Relaxed structures: Cr3GaN

In Cr3GaN, every N atom was replaced by O or P. Each began in the structure of Cr3GaN, and the atoms and the lattice relaxed within its symmetry.

Cr3GaO (Pm-3m), held on the lattice of Cr3GaN, spin-polarized, relaxed in PBEsol (VASP):
{"group": "Pm-3m", "cell": {"a": 3.777}, "sites": [["Cr", "3c", 0, 0.5, 0.5], ["Ga", "1a", 0, 0, 0], ["O", "1b", 0.5, 0.5, 0.5]]}
